Relaxed structures: CaGe2O5

A uniaxial stress strained CaGe2O5 along [010]. Positive strain is tensile. The atoms and the rest of the lattice relaxed, so that the only stress is the imposed one.

CaGe2O5 (C2/c), relaxed in LDA (CP2K):
{"group": "C2/c", "cell": {"a": 6.466, "b": 8.702, "c": 6.781, "beta": 112.94}, "sites": [["Ca", "4e", 0, 0.3311, 0.75], ["Ge", "4a", 0, 0, 0], ["Ge", "4e", 0, 0.315, 0.25], ["O", "4e", 0, 0.0712, 0.75], ["O", "8f", 0.1074, 0.2021, 0.1021], ["O", "8f", 0.1915, 0.4394, 0.43]]}

CaGe2O5 (C2/c), -1% uniaxial strain along [010], relaxed in r2SCAN (our DFT code):
{"group": "C2/c", "cell": {"a": 6.579, "b": 8.699, "c": 6.907, "beta": 113.24}, "sites": [["Ca", "4e", 0, 0.3292, 0.75], ["Ge", "4a", 0, 0, 0], ["Ge", "4e", 0, 0.3147, 0.25], ["O", "4e", 0, 0.0684, 0.75], ["O", "8f", 0.1059, 0.2024, 0.1013], ["O", "8f", 0.194, 0.4397, 0.4267]]}

CaGe2O5 (C2/c), -1% uniaxial strain along [010], relaxed in PBEsol (our DFT code):
{"group": "C2/c", "cell": {"a": 6.584, "b": 8.708, "c": 6.918, "beta": 113.35}, "sites": [["Ca", "4e", 0, 0.3296, 0.75], ["Ge", "4a", 0, 0, 0], ["Ge", "4e", 0, 0.3147, 0.25], ["O", "4e", 0, 0.0705, 0.75], ["O", "8f", 0.1077, 0.2029, 0.101], ["O", "8f", 0.1931, 0.4409, 0.4287]]}

CaGe2O5 (C2/c), -1% uniaxial strain along [010], relaxed in LDA (CP2K):
{"group": "C2/c", "cell": {"a": 6.485, "b": 8.614, "c": 6.8, "beta": 112.97}, "sites": [["Ca", "4e", 0, 0.3312, 0.75], ["Ge", "4a", 0, 0, 0], ["Ge", "4e", 0, 0.3147, 0.25], ["O", "4e", 0, 0.0706, 0.75], ["O", "8f", 0.1079, 0.2025, 0.1018], ["O", "8f", 0.192, 0.439, 0.4301]]}

CaGe2O5 (C2/c), -2% uniaxial strain along [010], relaxed in r2SCAN (our DFT code):
{"group": "C2/c", "cell": {"a": 6.601, "b": 8.611, "c": 6.929, "beta": 113.29}, "sites": [["Ca", "4e", 0, 0.3292, 0.75], ["Ge", "4a", 0, 0, 0], ["Ge", "4e", 0, 0.3144, 0.25], ["O", "4e", 0, 0.0676, 0.75], ["O", "8f", 0.1063, 0.2031, 0.1009], ["O", "8f", 0.1946, 0.4395, 0.4266]]}

CaGe2O5 (C2/c), -2% uniaxial strain along [010], relaxed in PBEsol (our DFT code):
{"group": "C2/c", "cell": {"a": 6.606, "b": 8.62, "c": 6.941, "beta": 113.4}, "sites": [["Ca", "4e", 0, 0.3298, 0.75], ["Ge", "4a", 0, 0, 0], ["Ge", "4e", 0, 0.3143, 0.25], ["O", "4e", 0, 0.0698, 0.75], ["O", "8f", 0.1081, 0.2036, 0.1006], ["O", "8f", 0.1937, 0.4405, 0.4288]]}

CaGe2O5 (C2/c), -2% uniaxial strain along [010], relaxed in LDA (CP2K):
{"group": "C2/c", "cell": {"a": 6.505, "b": 8.527, "c": 6.821, "beta": 113.01}, "sites": [["Ca", "4e", 0, 0.3314, 0.75], ["Ge", "4a", 0, 0, 0], ["Ge", "4e", 0, 0.3143, 0.25], ["O", "4e", 0, 0.07, 0.75], ["O", "8f", 0.1084, 0.203, 0.1015], ["O", "8f", 0.1927, 0.4387, 0.4303]]}

CaGe2O5 (C2/c), -3% uniaxial strain along [010], relaxed in r2SCAN (our DFT code):
{"group": "C2/c", "cell": {"a": 6.623, "b": 8.523, "c": 6.953, "beta": 113.36}, "sites": [["Ca", "4e", 0, 0.3293, 0.75], ["Ge", "4a", 0, 0, 0], ["Ge", "4e", 0, 0.314, 0.25], ["O", "4e", 0, 0.0668, 0.75], ["O", "8f", 0.1066, 0.2038, 0.1003], ["O", "8f", 0.1953, 0.4391, 0.4266]]}

CaGe2O5 (C2/c), -3% uniaxial strain along [010], relaxed in PBEsol (our DFT code):
{"group": "C2/c", "cell": {"a": 6.629, "b": 8.532, "c": 6.965, "beta": 113.47}, "sites": [["Ca", "4e", 0, 0.3299, 0.75], ["Ge", "4a", 0, 0, 0], ["Ge", "4e", 0, 0.3138, 0.25], ["O", "4e", 0, 0.0689, 0.75], ["O", "8f", 0.1086, 0.2043, 0.1001], ["O", "8f", 0.1945, 0.4401, 0.4287]]}

CaGe2O5 (C2/c), -3% uniaxial strain along [010], relaxed in r2SCAN+D3(BJ) (our DFT code):
{"group": "C2/c", "cell": {"a": 6.588, "b": 8.504, "c": 6.925, "beta": 113.17}, "sites": [["Ca", "4e", 0, 0.33, 0.75], ["Ge", "4a", 0, 0, 0], ["Ge", "4e", 0, 0.3139, 0.25], ["O", "4e", 0, 0.0673, 0.75], ["O", "8f", 0.1079, 0.2036, 0.1006], ["O", "8f", 0.1949, 0.4387, 0.4286]]}

CaGe2O5 (C2/c), -3% uniaxial strain along [010], relaxed in LDA (CP2K):
{"group": "C2/c", "cell": {"a": 6.526, "b": 8.44, "c": 6.843, "beta": 113.06}, "sites": [["Ca", "4e", 0, 0.3315, 0.75], ["Ge", "4a", 0, 0, 0], ["Ge", "4e", 0, 0.3139, 0.25], ["O", "4e", 0, 0.0692, 0.75], ["O", "8f", 0.1088, 0.2037, 0.101], ["O", "8f", 0.1934, 0.4382, 0.4303]]}

CaGe2O5 (C2/c), -3% uniaxial strain along [010], other dimensions held, relaxed in r2SCAN (our DFT code):
{"group": "C2/c", "cell": {"a": 6.558, "b": 8.523, "c": 6.886, "beta": 113.2}, "sites": [["Ca", "4e", 0, 0.3306, 0.75], ["Ge", "4a", 0, 0, 0], ["Ge", "4e", 0, 0.3139, 0.25], ["O", "4e", 0, 0.0683, 0.75], ["O", "8f", 0.1088, 0.2031, 0.1013], ["O", "8f", 0.1946, 0.4384, 0.4304]]}

CaGe2O5 (C2/c), -3% uniaxial strain along [010], other dimensions held, relaxed in PBEsol (our DFT code):
{"group": "C2/c", "cell": {"a": 6.562, "b": 8.532, "c": 6.897, "beta": 113.31}, "sites": [["Ca", "4e", 0, 0.3312, 0.75], ["Ge", "4a", 0, 0, 0], ["Ge", "4e", 0, 0.3137, 0.25], ["O", "4e", 0, 0.0704, 0.75], ["O", "8f", 0.1108, 0.2036, 0.101], ["O", "8f", 0.1937, 0.4393, 0.4326]]}

CaGe2O5 (C2/c), -3% uniaxial strain along [010], other dimensions held, relaxed in LDA (CP2K):
{"group": "C2/c", "cell": {"a": 6.467, "b": 8.44, "c": 6.781, "beta": 112.95}, "sites": [["Ca", "4e", 0, 0.3326, 0.75], ["Ge", "4a", 0, 0, 0], ["Ge", "4e", 0, 0.3139, 0.25], ["O", "4e", 0, 0.0705, 0.75], ["O", "8f", 0.1105, 0.2031, 0.1017], ["O", "8f", 0.1927, 0.4377, 0.4337]]}
